Relaxed structures: Zn2Cd2SSeTe2

In Zn2Cd2SSeTe2, a fraction x of the Cd atoms was replaced by Mg. Every composition used one cell of 16 atoms with 4 of these sites, and the atoms and the lattice relaxed.

Zn2Cd2SSeTe2 (P-4), relaxed in HSE06 (VASP):
{"group": "P-4", "cell": {"a": 6.045, "c": 12.197}, "sites": [["Cd", "4h", 0.2214, 0.2563, 0.638], ["S", "2g", 0, 0.5, 0.7716], ["Se", "1b", 0, 0, 0.5], ["Se", "1c", 0.5, 0.5, 0], ["Te", "1a", 0, 0, 0], ["Te", "1d", 0.5, 0.5, 0.5], ["Te", "2g", 0, 0.5, 0.2297], ["Zn", "4h", 0.2403, 0.7181, 0.8821]]}

Zn2Cd2SSeTe2 (P-4), relaxed in PBEsol (GPAW):
{"group": "P-4", "cell": {"a": 5.965, "c": 12.054}, "sites": [["Cd", "4h", 0.2205, 0.2574, 0.6382], ["S", "2g", 0, 0.5, 0.7721], ["Se", "1b", 0, 0, 0.5], ["Se", "1c", 0.5, 0.5, 0], ["Te", "1a", 0, 0, 0], ["Te", "1d", 0.5, 0.5, 0.5], ["Te", "2g", 0, 0.5, 0.2296], ["Zn", "4h", 0.2407, 0.7187, 0.8821]]}

Zn2Cd2SSeTe2 (P-4), relaxed in r2SCAN (VASP):
{"group": "P-4", "cell": {"a": 6.022, "c": 12.19}, "sites": [["Cd", "4h", 0.2197, 0.2574, 0.6387], ["S", "2g", 0, 0.5, 0.7738], ["Se", "1b", 0, 0, 0.5], ["Se", "1c", 0.5, 0.5, 0], ["Te", "1a", 0, 0, 0], ["Te", "1d", 0.5, 0.5, 0.5], ["Te", "2g", 0, 0.5, 0.2292], ["Zn", "4h", 0.2409, 0.7185, 0.8827]]}

MgZn4Cd3S2Se2Te4 (P1), relaxed in PBEsol (GPAW):
16
Lattice="5.9502 -0.0008 0.0008 -0.0008 5.9492 0.0031 0.0017 0.0063 12.0349" pbc="T T T"
Te 0.003 0.005 0.007
Se 2.975 2.981 0.006
Zn 1.668 1.449 1.435
Zn 4.283 4.514 1.435
S 2.985 0.012 2.759
Te 5.926 2.955 2.805
Mg 4.405 1.233 4.343
Cd 1.527 4.631 4.37
Se 5.935 0.035 6
Te 3.015 2.955 5.987
Cd 1.322 1.561 7.667
Cd 4.638 4.431 7.671
Te 2.974 0.013 9.262
S 0.001 2.989 9.288
Zn 4.519 1.681 10.616
Zn 1.433 4.289 10.617

MgZn4Cd3S2Se2Te4 (P1), relaxed in r2SCAN (VASP):
16
Lattice="6.0014 -0.0019 -0.0065 -0.0019 6.0031 0.0016 -0.0132 0.0031 12.145" pbc="T T T"
Te 0.005 0.006 0.008
Se 2.998 3.01 0.01
Zn 4.326 4.553 1.443
Zn 1.688 1.457 1.45
S 3.03 0.021 2.784
Te 5.973 2.969 2.825
Mg 4.44 1.256 4.371
Cd 1.54 4.676 4.401
Se 5.957 0.032 6.023
Te 3.03 2.961 6.03
Cd 1.303 1.562 7.73
Cd 4.668 4.464 7.73
Te 2.988 0.01 9.343
S -0.011 3.014 9.389
Zn 4.537 1.704 10.718
Zn 1.438 4.329 10.717

MgZn2CdSSeTe2 (P1), relaxed in PBEsol (GPAW):
16
Lattice="5.9295 -0.0005 0.004 -0.0005 5.938 0.0022 0.008 0.0044 12.0204" pbc="T T T"
Te 5.926 0.008 0.004
Se 2.958 2.976 0.003
Zn 1.655 1.448 1.435
Zn 4.265 4.506 1.435
S 2.967 0.014 2.764
Te 5.897 2.947 2.813
Mg 4.371 1.236 4.357
Cd 1.514 4.622 4.376
Se 5.884 0.016 6.017
Te 3.032 2.986 6.009
Cd 1.33 1.553 7.646
Mg 4.706 4.406 7.675
Te 2.989 5.925 9.216
S 5.924 2.991 9.264
Zn 4.492 1.671 10.591
Zn 1.437 4.287 10.593

MgZn2CdSSeTe2 (P1), relaxed in r2SCAN (VASP):
16
Lattice="5.9785 -0.0004 -0.0053 -0.0004 5.9852 0.007 -0.0107 0.0141 12.1045" pbc="T T T"
Se 2.982 3.002 0.003
Zn 1.673 1.457 1.444
Zn 4.302 4.544 1.445
S 3.01 0.027 2.787
Te 5.943 2.96 2.831
Mg 4.411 1.254 4.385
Cd 1.527 4.661 4.411
Te 3.059 2.996 6.052
Se 5.898 5.986 6.055
Cd 1.309 1.563 7.694
Mg 4.712 4.449 7.721
S 5.945 3.044 9.313
Te 3.007 5.979 9.276
Zn 4.513 1.709 10.66
Zn 1.437 4.334 10.664
Te -0.01 0.024 12.102

Mg3Zn4CdS2Se2Te4 (P1), relaxed in PBEsol (GPAW):
16
Lattice="5.931 0.0002 0.0031 0.0002 5.927 -0.001 0.0062 -0.002 11.9681" pbc="T T T"
Te 5.925 0.003 0.011
Se 2.958 2.964 0.008
Zn 1.65 1.444 1.441
Zn 4.27 4.485 1.443
S 2.957 0.001 2.778
Te 5.923 2.962 2.833
Mg 4.377 1.253 4.346
Mg 1.529 4.679 4.339
Te 2.994 3.002 5.956
Se 5.903 5.907 5.96
Cd 1.327 1.532 7.597
Mg 4.703 4.376 7.621
S 5.923 2.972 9.215
Te 2.991 5.901 9.164
Zn 4.491 1.656 10.543
Zn 1.436 4.268 10.543

Mg3Zn4CdS2Se2Te4 (P1), relaxed in r2SCAN (VASP):
16
Lattice="5.9716 -0.0006 0.0003 -0.0006 5.9723 0.0059 0.0007 0.012 12.0249" pbc="T T T"
Te 5.967 0.005 0.011
Se 2.976 2.987 0.017
Zn 1.655 1.458 1.465
Zn 4.298 4.518 1.463
S 2.977 5.974 2.821
Te 5.963 2.984 2.867
Mg 4.411 1.261 4.369
Mg 1.542 4.707 4.368
Te 3.026 3.027 5.973
Se 5.937 5.936 5.972
Cd 1.32 1.552 7.622
Mg 4.72 4.425 7.646
S 5.946 3.027 9.247
Te 3.017 5.956 9.203
Zn 4.517 1.693 10.594
Zn 1.444 4.318 10.595

Mg2Zn2SSeTe2 (P-4), relaxed in PBEsol (GPAW):
{"group": "P-4", "cell": {"a": 5.923, "c": 11.922}, "sites": [["Mg", "4h", 0.2113, 0.2605, 0.636], ["S", "2g", 0, 0.5, 0.7675], ["Se", "1b", 0, 0, 0.5], ["Se", "1c", 0.5, 0.5, 0], ["Te", "1a", 0, 0, 0], ["Te", "1d", 0.5, 0.5, 0.5], ["Te", "2g", 0, 0.5, 0.2371], ["Zn", "4h", 0.2435, 0.721, 0.8796]]}

Mg2Zn2SSeTe2 (P-4), relaxed in r2SCAN (VASP):
{"group": "P-4", "cell": {"a": 5.96, "c": 11.954}, "sites": [["Mg", "4h", 0.2115, 0.2603, 0.6349], ["S", "2g", 0, 0.5, 0.765], ["Se", "1b", 0, 0, 0.5], ["Se", "1c", 0.5, 0.5, 0], ["Te", "1a", 0, 0, 0], ["Te", "1d", 0.5, 0.5, 0.5], ["Te", "2g", 0, 0.5, 0.2393], ["Zn", "4h", 0.244, 0.7214, 0.8785]]}
